Relaxed structures: Th2Sb2SeS

In Th2Sb2SeS at 3 GPa, every S atom was replaced by O or Te. Each began in the structure of Th2Sb2SeS, and the atoms and the lattice relaxed at 3 GPa within its symmetry.

Th2Sb2SeO (P21/m), at 3 GPa, relaxed in r2SCAN:
{"group": "P2_1/m", "cell": {"a": 8.27, "b": 4.05, "c": 8.89, "beta": 92.69}, "sites": [["O", "2e", 0.4023, 0.75, 0.2607], ["Sb", "2e", 0.0009, 0.75, 0.6198], ["Sb", "2e", 0.0107, 0.25, 0.8742], ["Se", "2e", 0.3512, 0.75, 0.8969], ["Th", "2e", 0.3067, 0.25, 0.1531], ["Th", "2e", 0.3452, 0.25, 0.6475]]}

Th2Sb2SeO (P21/m), at 3 GPa, relaxed in PBEsol:
{"group": "P2_1/m", "cell": {"a": 8.153, "b": 4.005, "c": 8.783, "beta": 93.22}, "sites": [["O", "2e", 0.405, 0.75, 0.2636], ["Sb", "2e", 0.0017, 0.25, 0.3795], ["Sb", "2e", 0.0101, 0.25, 0.8741], ["Se", "2e", 0.3462, 0.75, 0.8975], ["Th", "2e", 0.3087, 0.25, 0.1523], ["Th", "2e", 0.338, 0.25, 0.6477]]}

Th2Sb2TeSe (P21/m), at 3 GPa, relaxed in r2SCAN:
{"group": "P2_1/m", "cell": {"a": 8.662, "b": 4.306, "c": 8.873, "beta": 90.17}, "sites": [["Sb", "2e", 0.127, 0.25, 0.9932], ["Sb", "2e", 0.3772, 0.75, 0.9937], ["Se", "2e", 0.375, 0.25, 0.3679], ["Te", "2e", 0.1249, 0.75, 0.6311], ["Th", "2e", 0.1377, 0.75, 0.2688], ["Th", "2e", 0.3879, 0.25, 0.717]]}

Th2Sb2TeSe (P21/m), at 3 GPa, relaxed in PBEsol:
{"group": "P2_1/m", "cell": {"a": 8.584, "b": 4.219, "c": 8.742, "beta": 90.25}, "sites": [["Sb", "2e", 0.1265, 0.25, 0.9915], ["Sb", "2e", 0.377, 0.75, 0.9934], ["Se", "2e", 0.3742, 0.25, 0.3641], ["Te", "2e", 0.1237, 0.75, 0.6357], ["Th", "2e", 0.1398, 0.75, 0.274], ["Th", "2e", 0.3894, 0.25, 0.7107]]}
